V4Co5Sb5 (I-4)

The starting structure is a calculated one from the Open Quantum Materials Database.

How was it computed?
r2SCAN: meta-GGA DFT (VASP), gave the structure
HSE06: hybrid DFT (VASP), at the r2SCAN geometry
PBEsol: plane-wave DFT (VASP), relaxed for itself

Computing times, on virtual CPUs of a shared AMD EPYC server
Method | k-points | One run
r2SCAN (VASP) | 5×5×5 | not given
PBEsol (VASP) | 5×5×5 | not given
mBJ (VASP) | 5×5×5 | not given
TASK (GPAW) | 5×5×5 | 15 min on 8 CPUs
HSE06 (VASP) | 3×3×3 | not given
One run is the wall time to compute the 14-atom cell from scratch, at fixed geometry with those k-points, plus any analysis of its bands, orbitals and charges, which differs between methods. Semilocal runs correct the energies, forces and stresses of HSE06 (VASP) for a coarse k-mesh, and a single run's time leaves them out.

The properties listed below are for a state with no moment on Co. Spin-orbit coupling is left out of the properties listed below, though the crystal holds Sb. The HSE06 k-mesh is coarse, which can put its gap about 0.05 eV off.

Where are the atoms?
The crystal is tetragonal (I-4). Its primitive cell in POSCAR format:
V4Co5Sb5
1.0
4.5132 2.8737 -4.5132
-4.5132 2.8737 4.5132
4.5132 -2.8737 4.5132
V Co Sb
4 5 5
Direct
0.8388 0.9421 0.2976
0.4588 0.1612 0.1033
0.6445 0.5412 0.7024
0.0579 0.3555 0.8967
0 0 0
0.6343 0.2417 0.8222
0.1879 0.3657 0.6074
0.4196 0.8121 0.1778
0.7583 0.5804 0.3926
0.75 0.25 0.5
0.3278 0.4565 0.3055
0.9777 0.6722 0.1286
0.1509 0.0223 0.6945
0.5435 0.8491 0.8714

What does the calculation predict?
Property | r2SCAN | HSE06 | PBEsol
Band gap (eV) | 0.87 | 1.34 | 0.62
Formation energy (eV/atom) | −0.258 | n/a | −0.301
Volume per atom (Å³) | 16.72 | n/a | 16.45
Harmonic-mean electron mass (m_e) | n/a | n/a | 1.074

In r2SCAN the gap is indirect; the valence edge is mainly Co d and V d; the conduction edge is mainly V d.

What is known of its stability?
At 0 K, the machine-learned potential PET-OMat-S finds no imaginary vibration at the zone centre.